Crystal record: MgCo2O4 (Fd-3m)

The starting structure is Materials Project mp-756442.

VASP relaxed the atoms and the lattice in PBE+U, with PBE PAW potentials (O, Mg, Co), a 520 eV cutoff, Gaussian smearing of 0.05 eV, U = 3.32 eV on Co d and 5×5×5 k-points along the computed cell's own vectors. r2SCAN was run once at that geometry, with no U, from the same starting spins. The spins are collinear and spin–orbit coupling is left out, so no moment has an orbital part. An atom's moment is the part within a sphere round it, so the atoms' moments needn't add up to the cell's.

Computing times, on virtual CPUs of a shared Intel Xeon server
Method | k-points | Work | Runs | Total CPU time
PBE+U (VASP) | 5×5×5 | 1 cell of 14 atoms, relaxed | 16 | 13 h
r2SCAN (VASP) | 5×5×5 | 1 cell of 14 atoms, fixed geometry | 1 | 4.7 min
A total includes any relaxation, mostly from another method's geometry, and further runs for band edges, spin states, other properties or references, whose cells and meshes can differ.

The PBE+U formation energy is against the pure elements, each relaxed by the same method but with no U on Co. It includes the fitted corrections of Wang et al. (2021) that the Materials Project uses: −0.687 eV for each O and −1.638 eV for each Co. In a test on known compounds, such values lay typically 0.05 eV per atom from measured enthalpies, and over 0.18 in one case of ten. It doesn't show whether the crystal is stable against other compounds.

Property | Method and value
Net spin moment of the 14-atom cell | PBE+U gives 0.00 μB, r2SCAN gives 0.00 μB
Formation energy | PBE+U gives −1.872 eV/atom
Volume | PBE+U gives 9.68 Å³ per atom

In PBE+U the state given has no atom with a moment of 0.1 μB or more, and a gap at the computed k-points. Its spins started with sizes of 0.6 μB on Co. The crystal was first relaxed from a start with parallel spins, and two other patterns of signs were then tried at that geometry. Both ended with much the same moments as the first. An order that wasn't tried may lie lower. The same was done from high starting moments on Co, which ended 152 meV per atom higher, with up to 3.1 μB on Co. The relaxation kept the symmetry of the atoms and their starting spins. Any distortions of under 0.02 Å were then averaged out.

The crystal is cubic (Fd-3m). Its 14-atom cell in fractional coordinates:
a, b, c = 5.766, 5.766, 5.766 Å; α, β, γ = 60°, 60°, 60°
O 0.8889 0.8889 0.8889
O 0.9168 0.3611 0.3611
O 0.3611 0.9168 0.3611
O 0.3611 0.3611 0.9168
O 0.8889 0.3332 0.8889
O 0.8889 0.8889 0.3332
O 0.3332 0.8889 0.8889
O 0.3611 0.3611 0.3611
Mg 0.5 0.5 0.5
Mg 0.75 0.75 0.75
Co 0.125 0.125 0.125
Co 0.625 0.125 0.125
Co 0.125 0.625 0.125
Co 0.125 0.125 0.625

Spin moments in μB, in the same order of atoms:
PBE+U: 0.00 0.00 0.00 0.00 0.00 0.00 0.00 0.00 0.00 0.00 0.00 0.00 0.00 0.00
r2SCAN: 0.00 0.00 0.00 0.00 0.00 0.00 0.00 0.00 0.00 0.00 0.00 0.00 0.00 0.00

The measured lattice constant a is 8.107 Å (quoted by Brik et al., 2014), while PBE+U gives 8.155 Å.